Computed properties of MoWP2O10 (P4mm)

MoWP2O10 was derived from MoPO5 (P4/n) by replacing 50% of the Mo by W in an ordered pattern.

Structure relaxed by r2SCAN in the program VASP. Relaxed separately: the machine-learned potential PET-OMat-S.

Computing times, on virtual CPUs of a shared server
Method | k-points | One run
r2SCAN (VASP) | 6×6×8 | 10 min on 8 CPUs
PET-OMat-S | n/a | under 1 s on 1 CPU
One run is the wall time to compute the 14-atom cell from scratch, at fixed geometry with those k-points, plus any analysis of its bands, orbitals and charges, which differs between methods.

r2SCAN often misses the gap of magnetic compounds like this one. The formation energy's elemental references include orthorhombic P. The spins were started parallel, and another order may lie lower.

data_MoWP2O10
_symmetry_space_group_name_H-M 'P4mm'
_symmetry_Int_Tables_number 99
_cell_length_a 6.475
_cell_length_b 6.475
_cell_length_c 3.829
_cell_angle_alpha 90
_cell_angle_beta 90
_cell_angle_gamma 90
loop_
_atom_site_label
_atom_site_fract_x
_atom_site_fract_y
_atom_site_fract_z
O1 0 0.3018 0.7244
O2 0.5 0.5 0.7791
O3 0 0 0.2237
O4 0.1914 0.5 0.2746
P1 0 0.5 0.496
W1 0 0 0.7309
Mo1 0.5 0.5 0.2781

Mo has 6 O at 1.91 to 2.00 Å; P has 4 O at 1.50 to 1.55 Å; W has 6 O at 1.89 to 1.95 Å.

Formation energy (eV/atom): r2SCAN gives −2.277
Spin moment per atom (μB): r2SCAN gives 0.10
Volume per atom (Å³): r2SCAN gives 11.47, PET-OMat-S gives 12.09
Bulk modulus (GPa): PET-OMat-S gives 124

It has no band gap in r2SCAN.

At 0 K, PET-OMat-S finds it unstable, with imaginary vibration at the zone centre (down to 66i cm⁻¹). Its r2SCAN energy of mixing from MoPO5 and WPO5 in the P4/n structure is +3 meV/atom.